Relaxed structures: AlB2P3

Films of AlB2P3 with (11-20) faces were cut to different thicknesses. Each has the bulk's composition, and bare surfaces. Indices refer to the conventional cell of the ordered crystal (P3m1). On the cubic axes of the simpler crystal in which B and Al aren't told apart, (11-20) is of the type {110}. The in-plane lattice was held at the bulk's, and all atoms relaxed.

The (11-20) surface of AlB2P3 (P3m1), 5.1 Å film, relaxed in PBE (ABINIT):
18
Lattice="8.6518 0 0 0 5.9204 0 0 0 16.4146" pbc="T T F"
P 4.665 4.821 6.031
P 8.23 1.091 6.537
P 2.098 3.04 6.528
Al 5.854 0.819 6.635
B 2.95 4.778 6.907
B 0.251 2.852 7.039
B 0.151 0.07 8.207
P 2.145 0.087 8.207
B 2.727 2 8.207
P 4.696 2.055 8.207
P 8.025 4.144 8.207
Al 5.539 4.208 8.207
B 0.251 2.852 9.375
B 2.95 4.778 9.507
Al 5.854 0.819 9.779
P 8.23 1.091 9.877
P 2.098 3.04 9.886
P 4.665 4.821 10.383
